Relaxed structures: In6AlAs5Sb2

One point defect at a time was put into In6AlAs5Sb2: In interstitial; Cu interstitial. The perfect cell has 28 atoms. Its lattice was held, and the atoms relaxed.

In6AlAs5Sb2 (P1), relaxed in r2SCAN+D3(BJ):
28
Lattice="7.2113 2.1706 0.0057 0 8.6826 0 -1.3008 4.3413 12.9406" pbc="T T T"
As 7.173 6.512 0.139
As 7.173 10.853 0.139
In 6.504 4.341 1.497
In 6.504 8.682 1.497
As 3.885 4.342 1.869
As 3.885 8.683 1.869
In 3.205 2.171 3.206
In 3.205 6.512 3.206
As 0.625 2.172 3.804
As 0.625 6.513 3.804
Al 0.156 4.342 5.012
Al 0.156 8.683 5.012
Sb 4.762 6.512 5.534
Sb 4.762 10.853 5.534
In 3.923 4.341 7.044
In 3.923 8.682 7.044
As 1.285 4.34 7.191
As 1.285 8.682 7.191
In 0.587 6.511 8.541
In 0.587 10.852 8.541
As 5.281 8.684 9.298
As 5.281 13.025 9.298
In 4.729 6.513 10.702
In 4.729 10.854 10.702
Sb 1.949 6.511 10.994
Sb 1.949 10.852 10.994
In 1.24 8.681 12.562
In 1.24 13.023 12.562

A neutral In interstitial in In6AlAs5Sb2 (P1), 28-atom cell, relaxed in r2SCAN:
29
Lattice="7.2494 2.1823 0.0053 0.0002 8.7286 0.0001 -1.3084 4.3645 12.9973" pbc="T T T"
In 2.383 4.426 0.016
As 7.151 2.252 0.191
As 7.05 6.617 0.258
In 6.47 4.402 1.568
In 6.448 8.839 1.559
As 3.839 8.819 1.917
As 3.885 4.414 2.112
In 3.166 2.203 3.331
In 3.186 6.668 3.282
As 0.602 6.642 3.81
As 0.581 2.242 3.851
Al 0.145 4.461 4.953
Al 0.16 8.793 5.024
Sb 4.822 6.709 5.552
Sb 4.82 10.917 5.59
In 4.063 4.464 6.93
As 1.325 4.467 7.12
As 1.337 8.78 7.177
In 3.964 8.802 7.152
In 0.66 10.928 8.535
In 0.566 6.68 8.552
As 5.387 13.19 9.341
As 5.321 8.805 9.385
In 2.599 4.42 9.698
In 4.73 6.68 10.814
In 4.763 10.953 10.807
Sb 1.855 6.806 11.181
Sb 1.89 10.771 11.213
In 1.178 13.16 12.67

A neutral In interstitial in In6AlAs5Sb2 (P1), 28-atom cell, relaxed in PBEsol:
29
Lattice="7.2217 2.1731 0.0048 -0.0006 8.6943 0.0002 -1.3049 4.3476 12.9537" pbc="T T T"
In 2.358 4.418 0.052
As 7.139 2.234 0.18
As 7.004 6.6 0.258
In 6.45 4.374 1.544
In 6.417 8.814 1.561
As 3.818 8.787 1.897
As 3.882 4.396 2.123
In 3.146 2.187 3.323
In 3.174 6.65 3.271
As 0.57 2.229 3.826
As 0.599 6.613 3.796
Al 0.137 4.436 4.927
Al 0.154 8.757 5.004
Sb 4.795 6.692 5.539
Sb 4.793 10.867 5.574
In 4.048 4.445 6.911
As 1.325 4.436 7.091
In 3.946 8.77 7.148
As 1.332 8.741 7.159
In 0.567 6.637 8.52
In 0.669 10.886 8.508
As 5.373 13.151 9.306
As 5.306 8.766 9.365
In 2.587 4.413 9.677
In 4.691 6.65 10.784
In 4.758 10.927 10.756
Sb 1.833 6.813 11.145
Sb 1.898 10.699 11.164
In 1.188 13.104 12.593

A neutral In interstitial in In6AlAs5Sb2 (P1), 28-atom cell, relaxed in r2SCAN+D3(BJ):
29
Lattice="7.2113 2.1706 0.0057 0 8.6826 0 -1.3008 4.3413 12.9406" pbc="T T T"
In 2.361 4.398 0.038
As 7.115 2.237 0.185
As 7 6.587 0.265
In 6.432 4.371 1.556
In 6.407 8.8 1.557
As 3.812 8.774 1.899
As 3.866 4.388 2.118
In 3.145 2.184 3.323
In 3.172 6.638 3.27
As 0.572 2.229 3.83
As 0.599 6.611 3.79
Al 0.147 4.439 4.918
Al 0.156 8.747 5.001
Sb 4.801 6.682 5.528
Sb 4.792 10.857 5.57
In 4.048 4.445 6.903
As 1.323 4.444 7.073
As 1.329 8.732 7.147
In 3.942 8.756 7.134
In 0.565 6.635 8.512
In 0.673 10.877 8.493
As 5.376 13.13 9.3
As 5.296 8.759 9.352
In 2.588 4.394 9.659
In 4.693 6.644 10.77
In 4.75 10.907 10.758
Sb 1.833 6.779 11.134
Sb 1.89 10.689 11.161
In 1.175 13.078 12.597

A neutral Cu interstitial in In6AlAs5Sb2 (P1), 28-atom cell, relaxed in r2SCAN:
29
Lattice="7.2494 2.1823 0.0053 0.0002 8.7286 0.0001 -1.3084 4.3645 12.9973" pbc="T T T"
As 7.126 6.535 0.204
As 7.126 10.906 0.211
In 6.445 4.363 1.565
In 6.451 8.721 1.553
As 3.814 4.363 1.876
As 3.832 8.726 1.932
In 3.134 2.197 3.232
In 3.146 6.534 3.239
As 0.563 6.545 3.849
As 0.556 2.177 3.862
Al 0.081 4.37 5.03
Al 0.086 8.721 5.049
Sb 4.724 6.576 5.572
Sb 4.717 10.886 5.561
In 3.899 4.366 7.01
In 3.856 8.736 7.105
As 1.19 4.376 7.249
As 1.216 8.718 7.23
In 0.43 10.89 8.544
In 0.477 6.577 8.589
Cu 2.583 4.371 9.404
As 5.21 8.729 9.366
As 5.147 13.092 9.423
In 4.699 6.586 10.827
In 4.671 10.876 10.83
Sb 1.892 6.497 11.048
Sb 1.859 10.962 11.016
In 1.144 8.737 12.605
In 1.152 13.088 12.702

A neutral Cu interstitial in In6AlAs5Sb2 (P1), 28-atom cell, relaxed in PBEsol:
29
Lattice="7.2217 2.1731 0.0048 -0.0006 8.6943 0.0002 -1.3049 4.3476 12.9537" pbc="T T T"
As 7.104 6.507 0.206
As 7.107 10.863 0.215
In 6.431 8.687 1.546
In 6.423 4.345 1.561
As 3.8 4.345 1.858
As 3.825 8.69 1.936
In 3.124 2.192 3.219
In 3.138 6.502 3.23
As 0.556 2.167 3.847
As 0.564 6.523 3.833
Al 0.078 4.356 4.999
Al 0.088 8.688 5.035
Sb 4.697 10.838 5.542
Sb 4.703 6.553 5.559
In 3.883 4.346 6.987
In 3.838 8.704 7.088
As 1.184 4.358 7.22
As 1.211 8.687 7.221
In 0.406 10.858 8.508
In 0.477 6.544 8.561
As 5.19 8.694 9.338
Cu 2.545 4.355 9.358
As 5.106 13.041 9.4
In 4.685 6.563 10.798
In 4.651 10.832 10.798
Sb 1.891 6.459 11.012
Sb 1.847 10.927 10.966
In 1.141 8.704 12.545
In 1.155 13.032 12.667

A neutral Cu interstitial in In6AlAs5Sb2 (P1), 28-atom cell, relaxed in r2SCAN+D3(BJ):
29
Lattice="7.2113 2.1706 0.0057 0 8.6826 0 -1.3008 4.3413 12.9406" pbc="T T T"
As 7.084 6.501 0.207
As 7.09 10.848 0.213
In 6.416 8.676 1.549
In 6.411 4.338 1.561
As 3.794 4.34 1.869
As 3.811 8.68 1.922
In 3.117 2.184 3.221
In 3.13 6.5 3.227
As 0.551 2.166 3.845
As 0.56 6.511 3.832
Al 0.081 4.348 5.002
Al 0.088 8.675 5.023
Sb 4.702 6.546 5.547
Sb 4.695 10.825 5.537
In 3.882 4.344 6.979
In 3.836 8.69 7.082
As 1.187 4.352 7.209
As 1.211 8.675 7.196
In 0.478 6.541 8.546
In 0.427 10.836 8.503
As 5.188 8.682 9.329
Cu 2.562 4.346 9.37
As 5.121 13.023 9.381
In 4.676 6.55 10.784
In 4.648 10.818 10.785
Sb 1.881 6.467 10.998
Sb 1.847 10.896 10.965
In 1.135 8.69 12.555
In 1.148 13.018 12.641
